Sn2H7N3O2 (P-1)

Sn2H7N3O2 was built from C2H7N3O2 (P-1) by replacing C by Sn.

Structure relaxed by r2SCAN+D3(BJ) in our DFT code. Relaxed separately: the hybrid HSE06+D3(BJ) (our DFT code).

Computing times, on virtual CPUs of a shared AMD EPYC server
Method | k-points | One run
r2SCAN+D3(BJ) (our DFT code) | 5×3×3 | 91 s on 1 CPU
r2SCAN+D3(BJ) (VASP) | 5×3×3 | not given
TASK (VASP) | 5×3×3 | not given
DD-PBE0 (VASP) | 3×2×2 | not given
HSE06+D3(BJ) (our DFT code) | 4×3×3 | 1.8 min on 2 CPUs
One run is the wall time to compute the 28-atom cell from scratch, at fixed geometry with those k-points, plus any analysis of its bands, orbitals and charges, which differs between methods. One run of DD-PBE0 (VASP) leaves out the run for its permittivity. Semilocal runs correct the energies, forces and stresses of HSE06+D3(BJ) (our DFT code) for a coarse k-mesh, and a single run's time leaves them out.

An atom moved by 2.0 Å as the cell relaxed, so its bonds may not be those that it was built with. The cell's proportions changed by 40% as it relaxed. HSE06+D3(BJ) (our DFT code): In tests on layered crystals, this functional made a layer's own lattice about 1% too small, and put the layers about 3% too close. The HSE06+D3(BJ) k-mesh is coarse, which can put its gap about 0.05 eV off.

The crystal is triclinic, P-1 (No. 2), with a = 4.716 Å, b = 7.153 Å, c = 10.275 Å, α = 101.8°, β = 97.9°, γ = 96.2°. Its sites are H 2i (0.333, 0.137, 0.6389), 2i (0.159, 0.726, 0.4730), 2i (0.747, 0.128, 0.2637), 2i (0.311, 0.326, 0.4023), 2i (0.216, 0.425, 0.0948), 2i (0.133, 0.188, 0.0811), 2i (0.429, 0.265, 0.0277); Sn 2i (0.122, 0.316, 0.6603), 2i (0.556, 0.314, 0.2939); N 2i (0.179, 0.831, 0.1587), 2i (0.075, 0.662, 0.1674), 2i (0.300, 0.298, 0.0999); O 2i (0.298, 0.857, 0.0585), 2i (0.165, 0.981, 0.2491).

Property | Method and value
Band gap (eV) | r2SCAN+D3(BJ) gives 3.06, HSE06+D3(BJ) gives 4.04
Formation energy (eV/atom) | r2SCAN+D3(BJ) gives −0.044, HSE06+D3(BJ) gives −0.029
Volume per atom (Å³) | r2SCAN+D3(BJ) gives 11.88, HSE06+D3(BJ) gives 11.86

In r2SCAN+D3(BJ) the gap is indirect; the valence edge is mainly O p and N p. In VASP, r2SCAN+D3(BJ) gives a volume per atom of 11.56 Å³. mBJ in the program VASP has no result, as it failed a test of convergence.

At 0 K, rVV10 in our DFT code finds no imaginary vibration at the zone centre.